Relaxed structures: CaSn2S3

In CaSn2S3, every Sn atom was replaced by Ge or Pb. Each began in the structure of CaSn2S3, and the atoms and the lattice relaxed within its symmetry.

CaSn2S3 (I4/mmm), relaxed in HSE06 (VASP):
{"group": "I4/mmm", "cell": {"a": 4.089, "c": 17.426}, "sites": [["Ca", "2a", 0, 0, 0], ["S", "2b", 0, 0, 0.5], ["S", "4e", 0, 0, 0.1626], ["Sn", "4e", 0, 0, 0.3358]]}

CaSn2S3 (I4/mmm), relaxed in LDA (GPAW):
{"group": "I4/mmm", "cell": {"a": 3.997, "c": 17.008}, "sites": [["Ca", "2a", 0, 0, 0], ["S", "2b", 0, 0, 0.5], ["S", "4e", 0, 0, 0.1647], ["Sn", "4e", 0, 0, 0.3345]]}

CaGe2S3 (I4/mmm), unstable to distortion according to a learned potential, relaxed in PBEsol (VASP):
{"group": "I4/mmm", "cell": {"a": 3.853, "c": 16.454}, "sites": [["Ca", "2a", 0, 0, 0], ["Ge", "4e", 0, 0, 0.3306], ["S", "2b", 0, 0, 0.5], ["S", "4e", 0, 0, 0.1715]]}

CaGe2S3 (I4/mmm), unstable to distortion according to a learned potential, relaxed in r2SCAN (VASP):
{"group": "I4/mmm", "cell": {"a": 3.896, "c": 16.665}, "sites": [["Ca", "2a", 0, 0, 0], ["Ge", "4e", 0, 0, 0.3288], ["S", "2b", 0, 0, 0.5], ["S", "4e", 0, 0, 0.1723]]}

CaGe2S3 (I4/mmm), unstable to distortion according to a learned potential, relaxed in LDA (GPAW):
{"group": "I4/mmm", "cell": {"a": 3.815, "c": 16.282}, "sites": [["Ca", "2a", 0, 0, 0], ["Ge", "4e", 0, 0, 0.3311], ["S", "2b", 0, 0, 0.5], ["S", "4e", 0, 0, 0.1712]]}

CaPb2S3 (I4/mmm), relaxed in PBEsol (VASP):
{"group": "I4/mmm", "cell": {"a": 4.123, "c": 17.483}, "sites": [["Ca", "2a", 0, 0, 0], ["Pb", "4e", 0, 0, 0.3348], ["S", "2b", 0, 0, 0.5], ["S", "4e", 0, 0, 0.161]]}

CaPb2S3 (I4/mmm), relaxed in r2SCAN (VASP):
{"group": "I4/mmm", "cell": {"a": 4.17, "c": 17.695}, "sites": [["Ca", "2a", 0, 0, 0], ["Pb", "4e", 0, 0, 0.3351], ["S", "2b", 0, 0, 0.5], ["S", "4e", 0, 0, 0.1604]]}

CaPb2S3 (I4/mmm), relaxed in LDA (GPAW):
{"group": "I4/mmm", "cell": {"a": 4.078, "c": 17.289}, "sites": [["Ca", "2a", 0, 0, 0], ["Pb", "4e", 0, 0, 0.3346], ["S", "2b", 0, 0, 0.5], ["S", "4e", 0, 0, 0.1612]]}

CaGe2S3 (I4/mmm), held on the lattice of CaSn2S3, relaxed in HSE06 (VASP):
{"group": "I4/mmm", "cell": {"a": 4.089, "c": 17.427}, "sites": [["Ca", "2a", 0, 0, 0], ["Ge", "4e", 0, 0, 0.3214], ["S", "2b", 0, 0, 0.5], ["S", "4e", 0, 0, 0.1771]]}

CaGe2S3 (I4/mmm), held on the lattice of CaSn2S3, relaxed in PBEsol (VASP):
{"group": "I4/mmm", "cell": {"a": 4.041, "c": 17.194}, "sites": [["Ca", "2a", 0, 0, 0], ["Ge", "4e", 0, 0, 0.3253], ["S", "2b", 0, 0, 0.5], ["S", "4e", 0, 0, 0.1745]]}

CaGe2S3 (I4/mmm), held on the lattice of CaSn2S3, relaxed in r2SCAN (VASP):
{"group": "I4/mmm", "cell": {"a": 4.089, "c": 17.408}, "sites": [["Ca", "2a", 0, 0, 0], ["Ge", "4e", 0, 0, 0.3216], ["S", "2b", 0, 0, 0.5], ["S", "4e", 0, 0, 0.1766]]}

CaGe2S3 (I4/mmm), held on the lattice of CaSn2S3, relaxed in LDA (GPAW):
{"group": "I4/mmm", "cell": {"a": 3.997, "c": 17.007}, "sites": [["Ca", "2a", 0, 0, 0], ["Ge", "4e", 0, 0, 0.3266], ["S", "2b", 0, 0, 0.5], ["S", "4e", 0, 0, 0.1736]]}
